Relaxed structures: MoSe2

The amount of P in strained MoSe2 was varied, by putting it in place of one Se atom in cells of 24 and 6 atoms. In each cell the atoms and the lattice normal to the strained plane relaxed.

MoSe2 (P63/mmc), under -3% of biaxial strain in the (0001) plane, relaxed in PBE+D3(BJ) (GPAW):
{"group": "P6_3/mmc", "cell": {"a": 3.18, "c": 12.867}, "sites": [["Mo", "2c", "1/3", "2/3", 0.25], ["Se", "4f", "1/3", "2/3", 0.6171]]}

MoSe2 (P63/mmc), under -3% of biaxial strain in the (0001) plane, relaxed in optB88-vdW (VASP):
{"group": "P6_3/mmc", "cell": {"a": 3.18, "c": 13.483}, "sites": [["Mo", "2c", "1/3", "2/3", 0.25], ["Se", "4f", "1/3", "2/3", 0.6214]]}

MoSe2 (P63/mmc), under -3% of biaxial strain in the (0001) plane, relaxed in LDA (CP2K):
{"group": "P6_3/mmc", "cell": {"a": 3.18, "c": 12.986}, "sites": [["Mo", "2c", "1/3", "2/3", 0.25], ["Se", "4f", "1/3", "2/3", 0.6197]]}

P substituting for Se in MoSe2 (P63/mmc), under -3% of biaxial strain in the (0001) plane, 6.25% P, relaxed in PBE+D3(BJ) (GPAW):
{"group": "P3m1", "cell": {"a": 6.359, "c": 12.631}, "sites": [["Mo", "1a", 0, 0, 0.2469], ["Mo", "1c", "2/3", "1/3", 0.7554], ["Mo", "3d", 0.0007, 0.5003, 0.2457], ["Mo", "3d", 0.1651, 0.3303, 0.7554], ["P", "1a", 0, 0, 0.8783], ["Se", "1a", 0, 0, 0.6183], ["Se", "1c", "2/3", "1/3", 0.1117], ["Se", "1c", "2/3", "1/3", 0.3812], ["Se", "3d", 0.001, 0.5005, 0.8893], ["Se", "3d", 0.1652, 0.3304, 0.1109], ["Se", "3d", 0.167, 0.3341, 0.3818], ["Se", "3d", 0.5008, 0.0016, 0.6197]]}

P substituting for Se in MoSe2 (P63/mmc), under -3% of biaxial strain in the (0001) plane, 6.25% P, relaxed in optB88-vdW (VASP):
{"group": "P3m1", "cell": {"a": 6.359, "c": 13.294}, "sites": [["Mo", "1a", 0, 0, 0.2475], ["Mo", "1c", "2/3", "1/3", 0.7542], ["Mo", "3d", 0.0004, 0.5002, 0.2469], ["Mo", "3d", 0.1645, 0.329, 0.7542], ["P", "1a", 0, 0, 0.8727], ["Se", "1a", 0, 0, 0.6215], ["Se", "1c", "2/3", "1/3", 0.1172], ["Se", "1c", "2/3", "1/3", 0.3775], ["Se", "3d", 0.001, 0.5005, 0.8841], ["Se", "3d", 0.1659, 0.3318, 0.1167], ["Se", "3d", 0.1669, 0.3337, 0.3777], ["Se", "3d", 0.5008, 0.0015, 0.6235]]}

P substituting for Se in MoSe2 (P63/mmc), under -3% of biaxial strain in the (0001) plane, 6.25% P, relaxed in LDA (CP2K):
{"group": "P3m1", "cell": {"a": 6.359, "c": 12.715}, "sites": [["Mo", "1a", 0, 0, 0.2462], ["Mo", "1c", "2/3", "1/3", 0.7562], ["Mo", "3d", 0.0006, 0.5003, 0.2451], ["Mo", "3d", 0.165, 0.33, 0.756], ["P", "1a", 0, 0, 0.8762], ["Se", "1a", 0, 0, 0.621], ["Se", "1c", "2/3", "1/3", 0.1132], ["Se", "1c", "2/3", "1/3", 0.3782], ["Se", "3d", 0.0011, 0.5006, 0.8878], ["Se", "3d", 0.1653, 0.3307, 0.1126], ["Se", "3d", 0.1671, 0.3341, 0.3788], ["Se", "3d", 0.5009, 0.0018, 0.6228]]}

P substituting for Se in MoSe2 (P63/mmc), under -3% of biaxial strain in the (0001) plane, 25% P, relaxed in PBE+D3(BJ) (GPAW):
6
Lattice="-1.5899 2.7537 0 -1.5899 -2.7537 0 0 0 12.4237" pbc="T T T"
Se -1.59 0.918 1.296
Mo -1.59 -0.918 3.013
Se -1.59 0.918 4.725
Se -1.59 -0.918 7.723
Mo -1.59 0.918 9.467
P -1.59 -0.918 11.047

P substituting for Se in MoSe2 (P63/mmc), under -3% of biaxial strain in the (0001) plane, 25% P, relaxed in optB88-vdW (VASP):
6
Lattice="-1.5899 2.7537 0 -1.5899 -2.7537 0 0 0 12.9964" pbc="T T T"
Se -1.59 0.918 1.406
Mo -1.59 -0.918 3.142
Se -1.59 0.918 4.879
Se -1.59 -0.918 8.139
Mo -1.59 0.918 9.914
P -1.59 -0.918 11.509

P substituting for Se in MoSe2 (P63/mmc), under -3% of biaxial strain in the (0001) plane, 25% P, relaxed in LDA (CP2K):
6
Lattice="-1.5899 2.7537 0 -1.5899 -2.7537 0 0 0 12.4864" pbc="T T T"
Se -1.59 0.918 1.324
Mo -1.59 -0.918 3.022
Se -1.59 0.918 4.716
Se -1.59 -0.918 7.794
Mo -1.59 0.918 9.524
P -1.59 -0.918 11.079
